Relaxed structures: WMoS2Se2

In WMoS2Se2, every Mo atom was replaced by Ti or Nb. Each began in the structure of WMoS2Se2, and the atoms and the lattice relaxed within its symmetry.

WMoS2Se2 (P3m1), relaxed in rev-vdW-DF2 (VASP):
{"group": "P3m1", "cell": {"a": 3.234, "c": 12.681}, "sites": [["Mo", "1a", 0, 0, 0.2451], ["S", "1a", 0, 0, 0.6237], ["S", "1c", "2/3", "1/3", 0.1242], ["Se", "1a", 0, 0, 0.8813], ["Se", "1c", "2/3", "1/3", 0.3803], ["W", "1c", "2/3", "1/3", 0.7454]]}

WMoS2Se2 (P3m1), relaxed in optB88-vdW (CP2K):
{"group": "P3m1", "cell": {"a": 3.266, "c": 12.828}, "sites": [["Mo", "1a", 0, 0, 0.2448], ["S", "1a", 0, 0, 0.6257], ["S", "1c", "2/3", "1/3", 0.1254], ["Se", "1a", 0, 0, 0.8798], ["Se", "1c", "2/3", "1/3", 0.379], ["W", "1c", "2/3", "1/3", 0.7453]]}

WTiS2Se2 (P3m1), relaxed in rev-vdW-DF2 (VASP):
{"group": "P3m1", "cell": {"a": 3.308, "c": 12.516}, "sites": [["S", "1a", 0, 0, 0.6252], ["S", "1c", "2/3", "1/3", 0.1259], ["Se", "1a", 0, 0, 0.8815], ["Se", "1c", "2/3", "1/3", 0.379], ["Ti", "1a", 0, 0, 0.2424], ["W", "1c", "2/3", "1/3", 0.7459]]}

WNbS2Se2 (P3m1), relaxed in rev-vdW-DF2 (VASP):
{"group": "P3m1", "cell": {"a": 3.309, "c": 12.566}, "sites": [["Nb", "1a", 0, 0, 0.2434], ["S", "1a", 0, 0, 0.626], ["S", "1c", "2/3", "1/3", 0.1202], ["Se", "1a", 0, 0, 0.8813], ["Se", "1c", "2/3", "1/3", 0.3829], ["W", "1c", "2/3", "1/3", 0.7462]]}

WNbS2Se2 (P3m1), relaxed in optB88-vdW (CP2K):
{"group": "P3m1", "cell": {"a": 3.34, "c": 12.722}, "sites": [["Nb", "1a", 0, 0, 0.243], ["S", "1a", 0, 0, 0.6279], ["S", "1c", "2/3", "1/3", 0.1218], ["Se", "1a", 0, 0, 0.8799], ["Se", "1c", "2/3", "1/3", 0.3813], ["W", "1c", "2/3", "1/3", 0.7462]]}
